Crystal record: PbSn4Se5 (I4/mmm)

The starting structure is that of PbSn4Te5 (I4/mmm), with Te replaced by Se.

Structure relaxed by PBEsol in the program VASP. Relaxed separately: the machine-learned potential PET-OMat-S.

Computing times, on virtual CPUs of a shared server
Method | k-points | One run
PBEsol (VASP) | 6×6×6 | 4.2 min on 1 CPU
PET-OMat-S | n/a | under 1 s on 1 CPU
One run is the wall time to compute the 10-atom cell from scratch, at fixed geometry with those k-points, plus any analysis of its bands, orbitals and charges, which differs between methods.

The crystal is tetragonal (I4/mmm). Its primitive cell in POSCAR format:
PbSn4Se5
1.0
0 -4.2263 0
-4.2263 0 0
2.1131 -2.1131 -14.9509
Se Sn Pb
5 4 1
Direct
0.1019 0.8981 0.7961
0.5 0.5 0
0.8981 0.1019 0.2039
0.3003 0.6997 0.3994
0.6997 0.3003 0.6006
0.3995 0.6005 0.201
0.7994 0.2006 0.4011
0.2006 0.7994 0.5989
0.6005 0.3995 0.799
0 0 0

Sn has 6 Se at 2.95 to 3.00 Å; Pb has 6 Se at 2.99 to 3.05 Å.

The polar vibrations of monochalcogenides of Ge, Sn or Pb are sensitive to the pseudopotential, the basis and, with a narrow gap or none, the k-mesh. Under one functional, two programs can differ on them by tens of cm⁻¹, and even on whether the cell is stable, so a difference between methods needn't come from the functional. At 0 K, PBEsol finds no imaginary vibration at the zone centre, though PET-OMat-S finds it unstable, with imaginary vibration at the zone centre (down to 42i cm⁻¹).

Property | PBEsol | PET-OMat-S
Formation energy (eV/atom) | −0.466 | −0.463
Volume per atom (Å³) | 26.70 | 28.27
Bulk modulus (GPa) | 56 | n/a
Shear modulus (GPa) | 31 | n/a
Debye temperature from elasticity (K) | 238 | n/a
Highest TO phonon at Γ (cm⁻¹) | 143 | 140